Crystal record: Ta4ZrTe10 (R3m)

Ta4ZrTe10 was built from Ta4MoSe10 (R3m) by replacing Se by Te, then replacing Mo by Zr.

Our DFT code relaxed the cell in r2SCAN+rVV10, with our DFT code's soft PAW datasets, plane waves to 500 eV, Gaussian smearing of 0.1 eV. That geometry also served for N12 (VASP). A copy was also relaxed with rVV10 (our DFT code).

Computing times, on virtual CPUs of a shared AMD EPYC server
Method | k-points | One run
r2SCAN+rVV10 (our DFT code) | 9×9×9 | 2.6 min on 6 CPUs
rVV10 (our DFT code) | 9×9×9 | 5.3 min on 2 CPUs
N12 (VASP) | 9×9×9 | not given
r2SCAN (our DFT code) | 9×9×9 | 2.2 min on 4 CPUs
One run is the wall time to compute the 15-atom cell from scratch, at fixed geometry with those k-points, plus any analysis of its bands, orbitals and charges, which differs between methods.

N12 is a nonseparable gradient functional of the Minnesota family, fitted to molecules and solids. The density of states is a broadened average over interpolated bands, and can be 20% or more from the value at the Fermi level itself.

data_Ta4ZrTe10
_symmetry_space_group_name_H-M 'R3m'
_symmetry_Int_Tables_number 160
_cell_length_a 3.733
_cell_length_b 3.733
_cell_length_c 104.49
_cell_angle_alpha 90
_cell_angle_beta 90
_cell_angle_gamma 120
loop_
_atom_site_label
_atom_site_fract_x
_atom_site_fract_y
_atom_site_fract_z
Te1 0 0 0.0489
Te2 0 0 0.0832
Te3 0 0 0.2498
Te4 0 0 0.2841
Te5 0 0 0.4483
Te6 0 0 0.4848
Te7 0 0 0.6493
Te8 0 0 0.6836
Te9 0 0 0.8503
Te10 0 0 0.8846
Zr1 0 0 0.7998
Ta1 0 0 0.9998
Ta2 0 0 0.2007
Ta3 0 0 0.3993
Ta4 0 0 0.6002

Method | Formation energy (eV/atom) | Volume per atom (Å³) | Density of states within 0.4 eV of E_F (states/eV per atom)
r2SCAN+rVV10 | −0.488 | 28.02 | 0.63
rVV10 | −0.325 | 28.80 | 0.73
N12 | n/a | n/a | 0.73

It has no band gap in r2SCAN+rVV10, and the states at the Fermi level are mainly Ta d and Te p.